Computed properties of HfTi2Ga (Pmmm)

HfTi2Ga was modelled from HfTi2In (Pmmm) by replacing In by Ga.

The geometry is from PBEsol (420 eV cutoff) under symmetry constraints. Values from the hybrid HSE06 follow a separate relaxation.

Computing times, on virtual CPUs of a shared AMD EPYC server
Method | k-points | One run
PBEsol | 11×9×6 | 33 s on 1 CPU
r2SCAN | 11×9×6 | 50 s on 1 CPU
HSE06 | 9×7×5 | 48 s on 2 CPUs
PBEsol+DMFT (w2dynamics) | 14×12×6 | not given
One run is the wall time to compute the 4-atom cell from scratch, at fixed geometry with those k-points, plus any analysis of its bands, orbitals and charges, which differs between methods. DMFT's k-points and times are for primitive cells, which can have fewer atoms, and one run covers its bands and all the iterations of its loop.

The plasma energy is the unscreened one, from the bands' slopes on the Fermi surface, which was sampled on a fine grid of its own, and not on the k-mesh. It is not the plasmon's energy, which is shifted by transitions between bands. Among metals that have been measured, Drude fits to optical data mostly come within 10% of such values for simple and noble metals. They are up to about 40% lower for transition metals and their compounds, and lower still for strongly correlated ones. The mean over directions is a root mean square. Spin-orbit coupling can matter with Hf: in tests on metals with 5d elements, it lowered the plasma energy by 5% typically and 17% at most. The resistivity is only the part that phonons cause in a perfect, ordered crystal, by the Boltzmann equation with harmonic phonons and no thermal expansion. In tests, half of 74 compounds measured 1.1 to 2 times r2SCAN's value, or 1.2 to 2.1 times PBEsol's, in part from their defects. A quarter measured more, carbides often several times as much, and a few about a third less than was computed. Spin-orbit coupling is left out, and can matter with Hf: in tests with Ta, W, Re, Ir and Pt, leaving it out put the resistivity 4 to 36% low. With a mean free path under about 3 nm a real metal's resistivity begins to saturate. That is left out, and may be why PBEsol puts titanium's and vanadium's about 25% high. The mean over directions is the inverse of the mean conductivity, and is near a polycrystal's value. HSE06 tends to make a metal's bands too wide and its moments too large, so a GGA is often nearer to measurement.

Property | PBEsol | HSE06
Formation energy (eV/atom) | −0.250 | −0.186
Volume per atom (Å³) | 17.02 | 17.66
Resistivity from phonons at 300 K (mean over directions), in μΩ cm | 40.7 | n/a
Drude plasma energy (mean over directions), in eV | 4.37 | n/a

It has no band gap in PBEsol, and the states at the Fermi level are mainly Ti d. It has none in HSE06 either. Dynamical mean-field theory (PBEsol+DMFT in w2dynamics; U = 3.7 eV and J = 0.57 eV on Ti d) describes the paramagnet at 600 K. Such results depend on U and J. The paramagnet is a Fermi liquid. It has a mass enhancement of 1.1 and no large unscreened d moment.

At 0 K, PBEsol finds no imaginary vibration in a supercell of 128 atoms, though r2SCAN in a DFT program finds an imaginary vibration in a supercell of 128 atoms, which may only come from too few k-points.

data_HfTi2Ga
_symmetry_space_group_name_H-M 'Pmmm'
_symmetry_Int_Tables_number 47
_cell_length_a 3.01
_cell_length_b 3.637
_cell_length_c 6.22
_cell_angle_alpha 90
_cell_angle_beta 90
_cell_angle_gamma 90
loop_
_atom_site_label
_atom_site_fract_x
_atom_site_fract_y
_atom_site_fract_z
Ti1 0.5 0.5 0.2713
Ga1 0 0 0.5
Hf1 0 0 0